Relaxed structures: CdHgS2

The amount of Br in CdHgS2 was varied, by putting it in place of one S atom (next to 3 Cd and 1 Hg) in cells of 36, 16 and 8 atoms. In each cell the atoms and the lattice relaxed.

Br substituting for S (next to 3 Cd and 1 Hg) in CdHgS2 (P3m1), 5.56% Br, relaxed in PBEsol (Quantum ESPRESSO):
{"group": "R3m", "cell": {"a": 12.549, "c": 20.368}, "sites": [["Br", "3a", 0, 0, 0.2378], ["Cd", "9b", 0.2112, 0.4223, 0.9487], ["Cd", "9b", 0.2201, 0.11, 0.6131], ["Cd", "9b", 0.2206, 0.4413, 0.6097], ["Hg", "3a", 0, 0, 0.0831], ["Hg", "3a", 0, 0, 0.4453], ["Hg", "3a", 0, 0, 0.7812], ["Hg", "18c", 0.0019, 0.3334, 0.4442], ["S", "3a", 0, 0, 0.5711], ["S", "3a", 0, 0, 0.9074], ["S", "9b", 0.2196, 0.4392, 0.7354], ["S", "9b", 0.2204, 0.1102, 0.7376], ["S", "9b", 0.2222, 0.1111, 0.4045], ["S", "18c", 0.0027, 0.3354, 0.2374]]}

Br substituting for S (next to 3 Cd and 1 Hg) in CdHgS2 (P3m1), 12.5% Br, relaxed in PBEsol (Quantum ESPRESSO):
16
Lattice="-4.2346 -0.0015 -6.8028 4.2346 -0.0015 -6.8028 4.2346 -7.3444 -0.0014" pbc="T T T"
S 2.117 -6.098 -10.999
S 0.025 -2.474 -11.012
Cd 2.117 -3.661 -10.144
Cd -0.17 -0.125 -10.13
S 2.117 -3.612 -7.596
S 0.034 -0.026 -7.608
Hg 2.117 -6.098 -7.343
Hg 6.352 -6.102 -6.822
Hg -0.028 -2.46 -6.818
Hg 4.263 -2.46 -6.818
Br 2.117 -6.117 -4.193
S -0.025 -2.473 -4.209
Cd 2.117 -3.454 -3.315
Cd 0.17 -0.123 -3.327
S 2.117 -3.676 -0.806
S -0.034 -0.024 -0.805

Br substituting for S (next to 3 Cd and 1 Hg) in CdHgS2 (P3m1), 25% Br, relaxed in PBEsol (Quantum ESPRESSO):
8
Lattice="4.2988 0 0 -2.1494 3.7229 0 0 0 13.9672" pbc="T T T"
Br 2.149 1.241 2.602
Cd 0 0 3.884
S 0 0 6.372
Hg 2.149 1.241 7.125
S 2.149 1.241 9.735
Cd 0 0 10.387
S 0 0 13.008
Hg 2.149 1.241 13.288
